Relaxed structures: Zr6FeSn2

In Zr6FeSn2, a fraction x of the Zr atoms was replaced by Hf. Every composition used one cell of 9 atoms with 6 of these sites, and the atoms and the lattice relaxed.

Zr6FeSn2 (P-62m), relaxed in r2SCAN:
{"group": "P-62m", "cell": {"a": 8.015, "c": 3.464}, "sites": [["Fe", "1a", 0, 0, 0], ["Sn", "2d", "1/3", "2/3", 0.5], ["Zr", "3f", 0, 0.6066, 0], ["Zr", "3g", 0, 0.2395, 0.5]]}

Zr6FeSn2 (P-62m), relaxed in PBEsol:
{"group": "P-62m", "cell": {"a": 7.909, "c": 3.44}, "sites": [["Fe", "1a", 0, 0, 0], ["Sn", "2d", "1/3", "2/3", 0.5], ["Zr", "3f", 0, 0.6068, 0], ["Zr", "3g", 0, 0.2408, 0.5]]}

Zr6FeSn2 (P-62m), relaxed in r2SCAN+rVV10:
{"group": "P-62m", "cell": {"a": 7.989, "c": 3.452}, "sites": [["Fe", "1a", 0, 0, 0], ["Sn", "2d", "1/3", "2/3", 0.5], ["Zr", "3f", 0, 0.6064, 0], ["Zr", "3g", 0, 0.24, 0.5]]}

Zr6FeSn2 (P-62m), relaxed in HSE06:
{"group": "P-62m", "cell": {"a": 8.083, "c": 3.382}, "sites": [["Fe", "1a", 0, 0, 0], ["Sn", "2d", "1/3", "2/3", 0.5], ["Zr", "3f", 0, 0.6077, 0], ["Zr", "3g", 0, 0.2395, 0.5]]}

Hf2Zr4FeSn2 (Amm2), relaxed in r2SCAN+rVV10:
{"group": "Amm2", "cell": {"a": 3.404, "b": 13.82, "c": 8.001}, "sites": [["Fe", "2a", 0, 0, 0.9958], ["Hf", "4d", 0, 0.1941, 0.8055], ["Sn", "4e", 0.5, 0.1678, 0.5003], ["Zr", "2a", 0, 0, 0.3934], ["Zr", "2b", 0.5, 0, 0.7573], ["Zr", "4e", 0.5, 0.1206, 0.121]]}

Hf2Zr4FeSn2 (Amm2), relaxed in HSE06:
{"group": "Amm2", "cell": {"a": 3.362, "b": 13.96, "c": 8.079}, "sites": [["Fe", "2a", 0, 0, 0.9978], ["Hf", "4d", 0, 0.1941, 0.8056], ["Sn", "4e", 0.5, 0.1672, 0.5001], ["Zr", "2a", 0, 0, 0.392], ["Zr", "2b", 0.5, 0, 0.7583], ["Zr", "4e", 0.5, 0.1205, 0.1203]]}

Hf3Zr3FeSn2 (P-62m), relaxed in PBEsol:
{"group": "P-62m", "cell": {"a": 7.93, "c": 3.372}, "sites": [["Fe", "1a", 0, 0, 0], ["Hf", "3f", 0, 0.6133, 0], ["Sn", "2d", "1/3", "2/3", 0.5], ["Zr", "3g", 0, 0.243, 0.5]]}

Hf3Zr3FeSn2 (P-62m), relaxed in r2SCAN+rVV10:
{"group": "P-62m", "cell": {"a": 7.997, "c": 3.374}, "sites": [["Fe", "1a", 0, 0, 0], ["Hf", "3f", 0, 0.6116, 0], ["Sn", "2d", "1/3", "2/3", 0.5], ["Zr", "3g", 0, 0.2428, 0.5]]}

Hf3Zr3FeSn2 (P-62m), relaxed in HSE06:
{"group": "P-62m", "cell": {"a": 8.063, "c": 3.351}, "sites": [["Fe", "1a", 0, 0, 0], ["Hf", "3f", 0, 0.6116, 0], ["Sn", "2d", "1/3", "2/3", 0.5], ["Zr", "3g", 0, 0.2419, 0.5]]}

Hf5ZrFeSn2 (Amm2), relaxed in PBEsol:
{"group": "Amm2", "cell": {"a": 3.368, "b": 13.672, "c": 7.902}, "sites": [["Fe", "2a", 0, 0, 0.0005], ["Hf", "2a", 0, 0, 0.6148], ["Hf", "4d", 0, 0.1936, 0.1928], ["Hf", "4e", 0.5, 0.1206, 0.8786], ["Sn", "4e", 0.5, 0.1669, 0.4998], ["Zr", "2b", 0.5, 0, 0.2421]]}

Hf5ZrFeSn2 (Amm2), relaxed in r2SCAN+rVV10:
{"group": "Amm2", "cell": {"a": 3.366, "b": 13.773, "c": 7.956}, "sites": [["Fe", "2a", 0, 0, 0.9996], ["Hf", "2a", 0, 0, 0.6136], ["Hf", "4d", 0, 0.1945, 0.1937], ["Hf", "4e", 0.5, 0.1205, 0.8789], ["Sn", "4e", 0.5, 0.1669, 0.4999], ["Zr", "2b", 0.5, 0, 0.2418]]}

Hf5ZrFeSn2 (Amm2), relaxed in HSE06:
{"group": "Amm2", "cell": {"a": 3.345, "b": 13.906, "c": 8.041}, "sites": [["Fe", "2a", 0, 0, 0.0004], ["Hf", "2a", 0, 0, 0.6118], ["Hf", "4d", 0, 0.1947, 0.1942], ["Hf", "4e", 0.5, 0.1202, 0.8791], ["Sn", "4e", 0.5, 0.1668, 0.4998], ["Zr", "2b", 0.5, 0, 0.2416]]}

Hf6FeSn2 (P-62m), relaxed in PBEsol:
{"group": "P-62m", "cell": {"a": 7.882, "c": 3.366}, "sites": [["Fe", "1a", 0, 0, 0], ["Hf", "3f", 0, 0.6142, 0], ["Hf", "3g", 0, 0.2411, 0.5], ["Sn", "2d", "1/3", "2/3", 0.5]]}

Hf6FeSn2 (P-62m), relaxed in r2SCAN+rVV10:
{"group": "P-62m", "cell": {"a": 7.931, "c": 3.364}, "sites": [["Fe", "1a", 0, 0, 0], ["Hf", "3f", 0, 0.6125, 0], ["Hf", "3g", 0, 0.2408, 0.5], ["Sn", "2d", "1/3", "2/3", 0.5]]}

Hf6FeSn2 (P-62m), relaxed in HSE06:
{"group": "P-62m", "cell": {"a": 8.021, "c": 3.342}, "sites": [["Fe", "1a", 0, 0, 0], ["Hf", "3f", 0, 0.611, 0], ["Hf", "3g", 0, 0.2405, 0.5], ["Sn", "2d", "1/3", "2/3", 0.5]]}
